Relaxed structures: NbTaN2

The Ta and Nb atoms of NbTaN2 were arranged in different patterns on the sites that they share. All patterns used one cell of 16 atoms with 8 of these sites, and the atoms and the lattice relaxed.

NbTaN2 (P-6m2), P-6m2 order with 25% unlike pairs, relaxed in r2SCAN (VASP):
{"group": "P-6m2", "cell": {"a": 2.946, "c": 5.768}, "sites": [["N", "2i", "2/3", "1/3", 0.2484], ["Nb", "1d", "1/3", "2/3", 0.5], ["Ta", "1c", "1/3", "2/3", 0]]}

NbTaN2 (P-6m2), P-6m2 order with 25% unlike pairs, relaxed in LAK (VASP):
{"group": "P-6m2", "cell": {"a": 2.979, "c": 5.849}, "sites": [["N", "2i", "2/3", "1/3", 0.2448], ["Nb", "1d", "1/3", "2/3", 0.5], ["Ta", "1c", "1/3", "2/3", 0]]}

NbTaN2 (Imm2), relaxed in r2SCAN (VASP):
{"group": "Imm2", "cell": {"a": 2.946, "b": 5.767, "c": 5.103}, "sites": [["N", "4d", 0, 0.2512, 0.3333], ["Nb", "2b", 0, 0.5, 0.6675], ["Ta", "2a", 0, 0, 0.6659]]}

NbTaN2 (P-6m2), P-6m2 order with 62% unlike pairs, relaxed in r2SCAN (VASP):
{"group": "P-6m2", "cell": {"a": 5.893, "c": 5.767}, "sites": [["N", "2i", "2/3", "1/3", 0.2474], ["N", "6n", 0.1666, 0.3333, 0.2498], ["Nb", "1a", 0, 0, 0], ["Nb", "3k", 0.5004, 0.0008, 0.5], ["Ta", "1b", 0, 0, 0.5], ["Ta", "3j", 0.0008, 0.5004, 0]]}

NbTaN2 (Pmm2), relaxed in LAK (VASP):
{"group": "Pmm2", "cell": {"a": 2.921, "b": 2.98, "c": 5.165}, "sites": [["N", "1c", 0.5, 0, 0.6752], ["N", "1d", 0.5, 0.5, 0.1581], ["Nb", "1a", 0, 0, 0.3317], ["Ta", "1b", 0, 0.5, 0.835]]}
